Relaxed structures: Ta3NbO10

Biaxial strain was applied to Ta3NbO10 in the (100) plane. Positive strain is tensile. Indices refer to the conventional cell of the ordered crystal (Cm). The atoms and the rest of the lattice relaxed, so that the only stress is the imposed one.

Ta3NbO10 (Cm), -1.5% biaxial strain in the (100) plane, relaxed in PBEsol (VASP):
{"group": "Cm", "cell": {"a": 7.718, "b": 7.608, "c": 6.685, "beta": 103.62}, "sites": [["Nb", "2a", 0.0752, 0.5, 0.7863], ["O", "2a", 0.0013, 0, 0.5], ["O", "2a", 0.1492, 0, 0.1271], ["O", "2a", 0.1506, 0.5, 0.1309], ["O", "2a", 0.3503, 0.5, 0.8713], ["O", "2a", 0.3505, 0, 0.871], ["O", "2a", 0.4998, 0, 0.499], ["O", "4b", 0.1011, 0.2514, 0.7997], ["O", "4b", 0.4003, 0.2498, 0.2077], ["Ta", "2a", 0.0763, 0, 0.7912], ["Ta", "2a", 0.4215, 0.5, 0.2056], ["Ta", "2a", 0.4226, 0, 0.203]]}

Ta3NbO10 (Cm), -0.75% biaxial strain in the (100) plane, relaxed in PBEsol (VASP):
{"group": "Cm", "cell": {"a": 7.7, "b": 7.666, "c": 6.736, "beta": 105.12}, "sites": [["Nb", "2a", 0.0729, 0.5, 0.7869], ["O", "2a", 0.1534, 0, 0.1284], ["O", "2a", 0.1549, 0.5, 0.1324], ["O", "2a", 0.3462, 0.5, 0.8704], ["O", "2a", 0.3465, 0, 0.8704], ["O", "2a", 0.4979, 0, 0.4991], ["O", "2a", 0.4995, 0.5, 0.5006], ["O", "4b", 0.0892, 0.2514, 0.8019], ["O", "4b", 0.4142, 0.2499, 0.2031], ["Ta", "2a", 0.0738, 0, 0.7922], ["Ta", "2a", 0.4236, 0.5, 0.2063], ["Ta", "2a", 0.4246, 0, 0.2033]]}

Ta3NbO10 (Cm), +0.75% biaxial strain in the (100) plane, relaxed in PBEsol (VASP):
{"group": "Cm", "cell": {"a": 7.664, "b": 7.782, "c": 6.841, "beta": 107.31}, "sites": [["Nb", "2a", 0.0703, 0.5, 0.7869], ["O", "2a", 0.0012, 0, 0.501], ["O", "2a", 0.1586, 0, 0.1274], ["O", "2a", 0.1602, 0.5, 0.1316], ["O", "2a", 0.3405, 0.5, 0.8715], ["O", "2a", 0.341, 0, 0.8721], ["O", "2a", 0.4999, 0, 0.4993], ["O", "4b", 0.0684, 0.2513, 0.7978], ["O", "4b", 0.4315, 0.25, 0.2047], ["Ta", "2a", 0.0708, 0, 0.7921], ["Ta", "2a", 0.4284, 0.5, 0.2082], ["Ta", "2a", 0.4293, 0, 0.205]]}

Ta3NbO10 (Cm), +1.5% biaxial strain in the (100) plane, relaxed in PBEsol (VASP):
{"group": "Cm", "cell": {"a": 7.64, "b": 7.84, "c": 6.892, "beta": 107.95}, "sites": [["Nb", "2a", 0.0681, 0.5, 0.7862], ["O", "2a", 0.0016, 0, 0.5011], ["O", "2a", 0.1596, 0, 0.1263], ["O", "2a", 0.1614, 0.5, 0.1307], ["O", "2a", 0.3392, 0.5, 0.8725], ["O", "2a", 0.34, 0, 0.8735], ["O", "2a", 0.5, 0, 0.4994], ["O", "4b", 0.0645, 0.2512, 0.7951], ["O", "4b", 0.435, 0.25, 0.2066], ["Ta", "2a", 0.0688, 0, 0.7913], ["Ta", "2a", 0.4307, 0.5, 0.2093], ["Ta", "2a", 0.4315, 0, 0.2063]]}

Ta3NbO10 (Cm), +1.5% biaxial strain in the (100) plane, other dimensions held, relaxed in PBEsol (VASP):
{"group": "Cm", "cell": {"a": 7.695, "b": 7.84, "c": 6.892, "beta": 106.77}, "sites": [["Nb", "2a", 0.071, 0.5, 0.7856], ["O", "2a", 0.0014, 0, 0.5012], ["O", "2a", 0.1572, 0, 0.1264], ["O", "2a", 0.1593, 0.5, 0.1318], ["O", "2a", 0.3417, 0.5, 0.8722], ["O", "2a", 0.3423, 0, 0.8733], ["O", "2a", 0.4999, 0, 0.4993], ["O", "4b", 0.0708, 0.2513, 0.7959], ["O", "4b", 0.4289, 0.2499, 0.2061], ["Ta", "2a", 0.0716, 0, 0.7914], ["Ta", "2a", 0.4276, 0.5, 0.2093], ["Ta", "2a", 0.4285, 0, 0.2056]]}
